Relaxed structures: Ti2Pd3Si2

In Ti2Pd3Si2, one Ti atom in 8 (11-fold site) was replaced by Hf or W. All runs used one cell of 28 atoms, in which the atoms and the lattice relaxed.

Hf substituting for Ti (11-fold site) in Ti2Pd3Si2 (R3m), 1 in 8, relaxed in PBEsol (VASP):
{"group": "R3m", "cell": {"a": 8.395, "c": 21.408}, "sites": [["Hf", "3a", 0, 0, 0.7558], ["Pd", "3a", 0, 0, 0.3773], ["Pd", "3a", 0, 0, 0.6342], ["Pd", "3a", 0, 0, 0.874], ["Pd", "9b", 0.1667, 0.3335, 0.2043], ["Pd", "9b", 0.1668, 0.3337, 0.9718], ["Pd", "9b", 0.1691, 0.3382, 0.7101], ["Si", "3a", 0, 0, 0.4957], ["Si", "3a", 0, 0, 0.9955], ["Si", "9b", 0.0006, 0.5003, 0.9949], ["Si", "9b", 0.1686, 0.3372, 0.83], ["Ti", "3a", 0, 0, 0.2416], ["Ti", "9b", 0.1669, 0.3338, 0.5745], ["Ti", "9b", 0.1672, 0.3345, 0.0898]]}

W substituting for Ti (11-fold site) in Ti2Pd3Si2 (R3m), 1 in 8, relaxed in PBEsol (VASP):
{"group": "R3m", "cell": {"a": 8.328, "c": 21.517}, "sites": [["Pd", "3a", 0, 0, 0.3709], ["Pd", "3a", 0, 0, 0.6516], ["Pd", "3a", 0, 0, 0.8994], ["Pd", "9b", 0.0006, 0.5003, 0.3779], ["Pd", "9b", 0.0059, 0.503, 0.8648], ["Pd", "9b", 0.1673, 0.3345, 0.9647], ["Si", "3a", 0, 0, 0.0123], ["Si", "3a", 0, 0, 0.4896], ["Si", "9b", 0.0011, 0.5006, 0.991], ["Si", "9b", 0.0208, 0.5104, 0.4958], ["Ti", "3a", 0, 0, 0.2368], ["Ti", "9b", 0.0214, 0.5107, 0.2418], ["Ti", "9b", 0.167, 0.3341, 0.0859], ["W", "3a", 0, 0, 0.7737]]}
